Relaxed structures: ZrSiO4

Films of ZrSiO4 with (110) faces were cut to different thicknesses. Each has the bulk's composition, and bare surfaces. Indices refer to the conventional cell of the ordered crystal (F-43m). The in-plane lattice was held at the bulk's, and all atoms relaxed.

The (110) surface of ZrSiO4 (F-43m), 8.8 Å film, relaxed in PBE (VASP):
18
Lattice="5.8642 0 0 0 8.2932 0 0 0 21.5348" pbc="T T F"
O 4.398 2.897 6.403
Si 4.398 2.164 7.768
Zr 1.466 0.098 7.934
O 3.064 1.096 7.984
O 5.732 1.096 7.984
O 4.398 3.009 9.193
O 1.466 7.168 9.425
Zr 4.398 4.13 10.767
O 0.127 5.296 10.767
O 2.805 5.296 10.767
Si 1.466 6.201 10.767
O 1.466 7.168 12.11
O 4.398 3.009 12.341
Zr 1.466 0.098 13.601
O 3.064 1.096 13.551
O 5.732 1.096 13.551
Si 4.398 2.164 13.767
O 4.398 2.897 15.132

The (110) surface of ZrSiO4 (F-43m), 11.7 Å film, relaxed in PBE (VASP):
24
Lattice="5.8642 0 0 0 8.2932 0 0 0 24.4668" pbc="T T F"
O 4.398 3.053 6.666
Zr 1.466 0.089 7.887
Si 4.398 2.164 7.936
O 3.066 1.082 8.033
O 5.731 1.082 8.033
O 1.466 7.006 9.224
O 4.398 2.856 9.449
Si 1.466 6.213 10.686
O 0.13 5.289 10.77
O 2.802 5.289 10.77
Zr 4.398 4.15 10.88
O 1.466 7.339 11.864
O 4.398 3.193 12.603
Zr 1.466 0.003 13.586
O 3.062 1.142 13.697
O 5.734 1.142 13.697
Si 4.398 2.067 13.781
O 1.466 7.002 15.018
O 4.398 2.86 15.243
O 0.134 5.229 16.434
O 2.798 5.229 16.434
Si 1.466 6.311 16.531
Zr 4.398 4.236 16.58
O 1.466 7.199 17.801
